Relaxed structures: PbSiCl6

A uniaxial stress strained PbSiCl6 along [100]. Positive strain is tensile. Indices refer to the conventional cell of the ordered crystal (C2). The atoms and the rest of the lattice relaxed, so that the only stress is the imposed one.

PbSiCl6 (C2), -2.4% uniaxial strain along [100], relaxed in PBE+D3(BJ) (VASP):
{"group": "C2", "cell": {"a": 6.524, "b": 12.151, "c": 6.084, "beta": 112.69}, "sites": [["Cl", "4c", 0.2076, 0.2972, 0.2448], ["Cl", "4c", 0.2088, 0.1608, 0.7879], ["Cl", "4c", 0.2216, 0.0388, 0.2474], ["Pb", "2a", 0, 0.8423, 0], ["Si", "2a", 0, 0.1641, 0]]}

PbSiCl6 (C2), -1.2% uniaxial strain along [100], relaxed in PBE+D3(BJ) (VASP):
{"group": "C2", "cell": {"a": 6.604, "b": 12.07, "c": 6.085, "beta": 112.95}, "sites": [["Cl", "4c", 0.2048, 0.1607, 0.7867], ["Cl", "4c", 0.2077, 0.2984, 0.2437], ["Cl", "4c", 0.2202, 0.0383, 0.2478], ["Pb", "2a", 0, 0.8408, 0], ["Si", "2a", 0, 0.1646, 0]]}

PbSiCl6 (C2), +1.2% uniaxial strain along [100], relaxed in PBE+D3(BJ) (VASP):
{"group": "C2", "cell": {"a": 6.765, "b": 11.898, "c": 6.094, "beta": 113.3}, "sites": [["Cl", "4c", 0.1969, 0.1606, 0.784], ["Cl", "4c", 0.2074, 0.3008, 0.2409], ["Cl", "4c", 0.2173, 0.037, 0.2474], ["Pb", "2a", 0, 0.8375, 0], ["Si", "2a", 0, 0.1657, 0]]}

PbSiCl6 (C2), +2.4% uniaxial strain along [100], relaxed in PBE+D3(BJ) (VASP):
{"group": "C2", "cell": {"a": 6.845, "b": 11.807, "c": 6.099, "beta": 113.37}, "sites": [["Cl", "4c", 0.193, 0.1607, 0.7825], ["Cl", "4c", 0.207, 0.302, 0.2392], ["Cl", "4c", 0.2157, 0.0363, 0.2468], ["Pb", "2a", 0, 0.8357, 0], ["Si", "2a", 0, 0.1663, 0]]}

PbSiCl6 (C2), +2.4% uniaxial strain along [100], other dimensions held, relaxed in PBE+D3(BJ) (VASP):
{"group": "C2", "cell": {"a": 6.845, "b": 11.986, "c": 6.112, "beta": 113.66}, "sites": [["Cl", "4c", 0.1944, 0.162, 0.7848], ["Cl", "4c", 0.2087, 0.2996, 0.24], ["Cl", "4c", 0.2142, 0.0371, 0.2465], ["Pb", "2a", 0, 0.8369, 0], ["Si", "2a", 0, 0.1659, 0]]}
